Relaxed structures: Cd2Hg2Cl3I5

Biaxial strain was applied to Cd2Hg2Cl3I5 in the (001) plane. Positive strain is tensile. Indices refer to the conventional cell of the ordered crystal (Pmm2). The atoms and the rest of the lattice relaxed, so that the only stress is the imposed one.

Cd2Hg2Cl3I5 (Pmm2), +1% biaxial strain in the (001) plane, relaxed in PBE+D3(BJ) (VASP):
{"group": "Pmm2", "cell": {"a": 4.353, "b": 4.431, "c": 21.968}, "sites": [["Cd", "1a", 0, 0, 0.7441], ["Cd", "1d", 0.5, 0.5, 0.5098], ["Cl", "1b", 0, 0.5, 0.6892], ["Cl", "1c", 0.5, 0, 0.3283], ["Cl", "1c", 0.5, 0, 0.8025], ["Hg", "1a", 0, 0, 0.2647], ["Hg", "1d", 0.5, 0.5, 0.986], ["I", "1b", 0, 0.5, 0.1858], ["I", "1b", 0, 0.5, 0.4294], ["I", "1b", 0, 0.5, 0.9043], ["I", "1c", 0.5, 0, 0.067], ["I", "1c", 0.5, 0, 0.5889]]}

Cd2Hg2Cl3I5 (Pmm2), +2% biaxial strain in the (001) plane, relaxed in PBE+D3(BJ) (VASP):
{"group": "Pmm2", "cell": {"a": 4.396, "b": 4.475, "c": 21.525}, "sites": [["Cd", "1a", 0, 0, 0.744], ["Cd", "1d", 0.5, 0.5, 0.51], ["Cl", "1b", 0, 0.5, 0.6894], ["Cl", "1c", 0.5, 0, 0.329], ["Cl", "1c", 0.5, 0, 0.8023], ["Hg", "1a", 0, 0, 0.2653], ["Hg", "1d", 0.5, 0.5, 0.9853], ["I", "1b", 0, 0.5, 0.186], ["I", "1b", 0, 0.5, 0.4291], ["I", "1b", 0, 0.5, 0.903], ["I", "1c", 0.5, 0, 0.0669], ["I", "1c", 0.5, 0, 0.5897]]}

Cd2Hg2Cl3I5 (Pmm2), +3% biaxial strain in the (001) plane, relaxed in PBE+D3(BJ) (VASP):
{"group": "Pmm2", "cell": {"a": 4.439, "b": 4.519, "c": 21.076}, "sites": [["Cd", "1a", 0, 0, 0.7436], ["Cd", "1d", 0.5, 0.5, 0.5105], ["Cl", "1b", 0, 0.5, 0.6892], ["Cl", "1c", 0.5, 0, 0.3299], ["Cl", "1c", 0.5, 0, 0.8017], ["Hg", "1a", 0, 0, 0.2661], ["Hg", "1d", 0.5, 0.5, 0.9846], ["I", "1b", 0, 0.5, 0.1862], ["I", "1b", 0, 0.5, 0.4289], ["I", "1b", 0, 0.5, 0.9015], ["I", "1c", 0.5, 0, 0.0669], ["I", "1c", 0.5, 0, 0.5908]]}

Cd2Hg2Cl3I5 (Pmm2), +3% biaxial strain in the (001) plane, other dimensions held, relaxed in PBE+D3(BJ) (VASP):
{"group": "Pmm2", "cell": {"a": 4.439, "b": 4.519, "c": 22.402}, "sites": [["Cd", "1a", 0, 0, 0.7437], ["Cd", "1d", 0.5, 0.5, 0.5102], ["Cl", "1b", 0, 0.5, 0.6916], ["Cl", "1c", 0.5, 0, 0.3257], ["Cl", "1c", 0.5, 0, 0.7993], ["Hg", "1a", 0, 0, 0.2647], ["Hg", "1d", 0.5, 0.5, 0.9859], ["I", "1b", 0, 0.5, 0.1887], ["I", "1b", 0, 0.5, 0.4325], ["I", "1b", 0, 0.5, 0.9067], ["I", "1c", 0.5, 0, 0.0642], ["I", "1c", 0.5, 0, 0.5868]]}
